Relaxed structures: Ge5STe4

In Ge5STe4, every Ge atom was replaced by Zn, Cd or Sn. Each began in the structure of Ge5STe4, and the atoms and the lattice relaxed within its symmetry.

Sn5STe4 (I4/mmm), held on the lattice of Ge5STe4, relaxed in PBE (VASP):
{"group": "I4/mmm", "cell": {"a": 4.191, "c": 29.547}, "sites": [["S", "2b", 0, 0, 0.5], ["Sn", "2a", 0, 0, 0], ["Sn", "4e", 0, 0, 0.2029], ["Sn", "4e", 0, 0, 0.4083], ["Te", "4e", 0, 0, 0.1013], ["Te", "4e", 0, 0, 0.3043]]}
